Trigonal NaAlS2 from first principles

This crystal was built from NaAlO2 (R-3m) by replacing O by S.

Method
We optimised the atoms and lattice with plane-wave r2SCAN in VASP, keeping the symmetry. We then ran the hybrid HSE06 (VASP) on the result.

Computing times, on virtual CPUs of a shared Intel Xeon server
Method | k-points | One run
r2SCAN (VASP) | 9×9×9 | 70 s on 1 CPU
MS-B86bl (VASP) | 9×9×9 | 77 s on 1 CPU
r2SCAN+D3(BJ) (VASP) | 9×9×9 | 2.4 min on 1 CPU
CAM-B3LYP (VASP) | 5×5×5 | 7.5 min on 1 CPU
HSE06 (VASP) | 5×5×5 | 6 min on 1 CPU
RPA@r2SCAN (VASP) | n/a | 33 min on 8 CPUs
HSE06+BSE (VASP) | 9×9×9 | 16 min on 16 CPUs
One run is the wall time to compute the 4-atom cell from scratch, at fixed geometry with those k-points, plus any analysis of its bands, orbitals and charges, which differs between methods. The time of a method with +BSE in its name includes its semilocal bands and screening, but not the run whose gap it borrows. The RPA's time for a cell covers about twenty starts of its program, on the primitive cell and several k-meshes, which count as one run.

The formation energy's elemental references include the S8 molecule. A mobility here is the drift mobility that phonons alone allow, with no impurities, defects or alloy disorder; a Hall mobility can be 0.6 to 2 times that. It is from the Boltzmann equation at the r2SCAN geometry, with bands fitted to a separate HSE06 run and spin–orbit coupling added. The phonons and couplings are PBEsol's, as the program for them takes no meta-GGA. The phonons are adjusted to match the speeds of sound and zone-centre vibrations of r2SCAN (VASP), and PBEsol's permittivity is lowered by a rule tuned to measured ones. In tests with r2SCAN the mobility was 0.7 to 1.2 times the highest measured one for the purest crystals (Si, Ge, GaAs and InP). Across 33 crystals this ratio was typically 1.3, as it was with PBEsol, and between 0.8 and 5 in four cases out of five. A change of under about 10% can be numerical.

Structure
The crystal is trigonal (R-3m). Its primitive cell in fractional coordinates:
a, b, c = 3.55, 3.55, 6.838 Å; α, β, γ = 105.04°, 90°, 120°
S 0.7659 0.5319 0.2978
S 0.2341 0.4681 0.7022
Na 0 0 0
Al 0.5 0 0.5

Properties
Property | Method and value
Band gap (eV) | r2SCAN gives 3.13, HSE06 gives 3.55
Formation energy (eV/atom) | r2SCAN gives −1.393
Volume per atom (Å³) | r2SCAN gives 17.79
Electron mobility at 300 K (mean over directions), in cm²/(V s) | r2SCAN gives 94.0

In r2SCAN the gap is indirect; the valence edge is mainly S p. CAM-B3LYP typically makes a semiconductor's gap 2.5 eV too wide. The hybrid CAM-B3LYP in the program VASP disagrees on the band gap, giving 6.54 eV. Excitons were added by the Bethe-Salpeter equation (HSE06+BSE, in VASP), on r2SCAN bands moved rigidly to the gap of HSE06. In tests, such excitons' binding energies lay 10 to 90% above those of published calculations. The ions are held still. In a polar crystal their screening weakens the real binding, at times severalfold if it is well under 1 eV. The equation's k-mesh and limited bands can put its refractive index 5% off, or 10% near the absorption edge. HSE06's gap is often 1 to 3 eV too narrow in a wide-gap crystal, and about 1 eV in a thin film, which puts the excitons too low by as much, and an index up to 15% too high. In HSE06+BSE, the lowest direct exciton's binding energy is 0.43 eV and the mean refractive index at 589 nm is 2.46. The binding energy counts from the smallest direct gap, and that exciton is dark or weak.

Stability
At 0 K, r2SCAN finds no imaginary vibration at the zone centre. The RPA's numerical error is about 5 meV per atom in a crystal with a clear gap and 15 in one without, or at times three times that, so it doesn't resolve smaller differences. In RPA@r2SCAN (VASP), at the r2SCAN geometry, this crystal's formation energy from the elements is −1.548 eV/atom.